Relaxed structures: MgHgS2

Biaxial strain was applied to MgHgS2 in the (001) plane. Positive strain is tensile. The atoms and the rest of the lattice relaxed, so that the only stress is the imposed one.

MgHgS2 (P-4m2), -2% biaxial strain in the (001) plane, relaxed in PBEsol (VASP):
{"group": "P-4m2", "cell": {"a": 4.031, "c": 5.829}, "sites": [["Hg", "1a", 0, 0, 0], ["Mg", "1c", 0.5, 0.5, 0.5], ["S", "2g", 0, 0.5, 0.2646]]}

MgHgS2 (P-4m2), -2% biaxial strain in the (001) plane, relaxed in LDA (Quantum ESPRESSO):
{"group": "P-4m2", "cell": {"a": 3.988, "c": 5.756}, "sites": [["Hg", "1a", 0, 0, 0], ["Mg", "1c", 0.5, 0.5, 0.5], ["S", "2g", 0, 0.5, 0.2635]]}

MgHgS2 (P-4m2), -1% biaxial strain in the (001) plane, relaxed in PBEsol (VASP):
{"group": "P-4m2", "cell": {"a": 4.072, "c": 5.742}, "sites": [["Hg", "1a", 0, 0, 0], ["Mg", "1c", 0.5, 0.5, 0.5], ["S", "2g", 0, 0.5, 0.2649]]}

MgHgS2 (P-4m2), -1% biaxial strain in the (001) plane, relaxed in LDA (Quantum ESPRESSO):
{"group": "P-4m2", "cell": {"a": 4.029, "c": 5.669}, "sites": [["Hg", "1a", 0, 0, 0], ["Mg", "1c", 0.5, 0.5, 0.5], ["S", "2g", 0, 0.5, 0.2638]]}

MgHgS2 (P-4m2), +1% biaxial strain in the (001) plane, relaxed in PBEsol (VASP):
{"group": "P-4m2", "cell": {"a": 4.154, "c": 5.562}, "sites": [["Hg", "1a", 0, 0, 0], ["Mg", "1c", 0.5, 0.5, 0.5], ["S", "2g", 0, 0.5, 0.2658]]}

MgHgS2 (P-4m2), +1% biaxial strain in the (001) plane, relaxed in LDA (Quantum ESPRESSO):
{"group": "P-4m2", "cell": {"a": 4.11, "c": 5.488}, "sites": [["Hg", "1a", 0, 0, 0], ["Mg", "1c", 0.5, 0.5, 0.5], ["S", "2g", 0, 0.5, 0.2647]]}

MgHgS2 (P-4m2), +2% biaxial strain in the (001) plane, relaxed in PBEsol (VASP):
{"group": "P-4m2", "cell": {"a": 4.195, "c": 5.47}, "sites": [["Hg", "1a", 0, 0, 0], ["Mg", "1c", 0.5, 0.5, 0.5], ["S", "2g", 0, 0.5, 0.2664]]}

MgHgS2 (P-4m2), +2% biaxial strain in the (001) plane, relaxed in LDA (Quantum ESPRESSO):
{"group": "P-4m2", "cell": {"a": 4.151, "c": 5.395}, "sites": [["Hg", "1a", 0, 0, 0], ["Mg", "1c", 0.5, 0.5, 0.5], ["S", "2g", 0, 0.5, 0.2653]]}

MgHgS2 (P-4m2), +2% biaxial strain in the (001) plane, other dimensions held, relaxed in PBEsol (VASP):
{"group": "P-4m2", "cell": {"a": 4.195, "c": 5.653}, "sites": [["Hg", "1a", 0, 0, 0], ["Mg", "1c", 0.5, 0.5, 0.5], ["S", "2g", 0, 0.5, 0.2649]]}

MgHgS2 (P-4m2), +2% biaxial strain in the (001) plane, other dimensions held, relaxed in LDA (Quantum ESPRESSO):
{"group": "P-4m2", "cell": {"a": 4.151, "c": 5.58}, "sites": [["Hg", "1a", 0, 0, 0], ["Mg", "1c", 0.5, 0.5, 0.5], ["S", "2g", 0, 0.5, 0.2636]]}
